Relaxed structures: GaAsP2Se6

In GaAsP2Se6, every Se atom was replaced by S or Te. Each began in the structure of GaAsP2Se6, and the atoms and the lattice relaxed within its symmetry.

GaAsP2Se6 (P21), relaxed in rev-vdW-DF2 (VASP):
{"group": "P2_1", "cell": {"a": 6.681, "b": 7.45, "c": 9.923, "beta": 91.36}, "sites": [["As", "2a", 0.2125, 0.1135, 0.4063], ["Ga", "2a", 0.2908, 0.8902, 0.0202], ["P", "2a", 0.1832, 0.3861, 0.8182], ["P", "2a", 0.303, 0.6004, 0.6806], ["Se", "2a", 0.0704, 0.819, 0.6841], ["Se", "2a", 0.1003, 0.8135, 0.3042], ["Se", "2a", 0.1246, 0.5059, 0.0146], ["Se", "2a", 0.3871, 0.4875, 0.487], ["Se", "2a", 0.3925, 0.1652, 0.806], ["Se", "2a", 0.4188, 0.2187, 0.2119]]}

GaAsP2S6 (P21), held on the lattice of GaAsP2Se6, relaxed in rev-vdW-DF2 (VASP):
{"group": "P2_1", "cell": {"a": 6.681, "b": 7.45, "c": 9.925, "beta": 91.37}, "sites": [["As", "2a", 0.203, 0.1073, 0.3901], ["Ga", "2a", 0.2773, 0.9004, 0.005], ["P", "2a", 0.1813, 0.3871, 0.8168], ["P", "2a", 0.3084, 0.5968, 0.676], ["S", "2a", 0.0774, 0.792, 0.6832], ["S", "2a", 0.0894, 0.8337, 0.2982], ["S", "2a", 0.128, 0.4995, 0.9962], ["S", "2a", 0.3613, 0.1759, 0.8056], ["S", "2a", 0.3838, 0.5001, 0.4988], ["S", "2a", 0.4368, 0.2073, 0.2218]]}
